Relaxed structures: TiWGe

In TiWGe, every Ti atom was replaced by V, Zr or Nb. Each began in the structure of TiWGe, and the atoms and the lattice relaxed within its symmetry.

VWGe (P-62m), relaxed in PBEsol:
{"group": "P-62m", "cell": {"a": 6.97, "c": 3.102}, "sites": [["Ge", "1b", 0, 0, 0.5], ["Ge", "2c", "1/3", "2/3", 0], ["V", "3g", 0, 0.3939, 0.5], ["W", "3f", 0, 0.7267, 0]]}

ZrWGe (P-62m), relaxed in PBEsol:
{"group": "P-62m", "cell": {"a": 7.104, "c": 3.511}, "sites": [["Ge", "1b", 0, 0, 0.5], ["Ge", "2c", "1/3", "2/3", 0], ["W", "3f", 0, 0.7423, 0], ["Zr", "3g", 0, 0.3985, 0.5]]}

NbWGe (P-62m), relaxed in PBEsol:
{"group": "P-62m", "cell": {"a": 7.028, "c": 3.323}, "sites": [["Ge", "1b", 0, 0, 0.5], ["Ge", "2c", "1/3", "2/3", 0], ["Nb", "3g", 0, 0.3986, 0.5], ["W", "3f", 0, 0.7376, 0]]}

ZrWGe (P-62m), held on the lattice of TiWGe, relaxed in r2SCAN:
{"group": "P-62m", "cell": {"a": 7.025, "c": 3.303}, "sites": [["Ge", "1b", 0, 0, 0.5], ["Ge", "2c", "1/3", "2/3", 0], ["W", "3f", 0, 0.738, 0], ["Zr", "3g", 0, 0.3942, 0.5]]}

ZrWGe (P-62m), held on the lattice of TiWGe, relaxed in PBEsol:
{"group": "P-62m", "cell": {"a": 7.001, "c": 3.27}, "sites": [["Ge", "1b", 0, 0, 0.5], ["Ge", "2c", "1/3", "2/3", 0], ["W", "3f", 0, 0.7371, 0], ["Zr", "3g", 0, 0.395, 0.5]]}
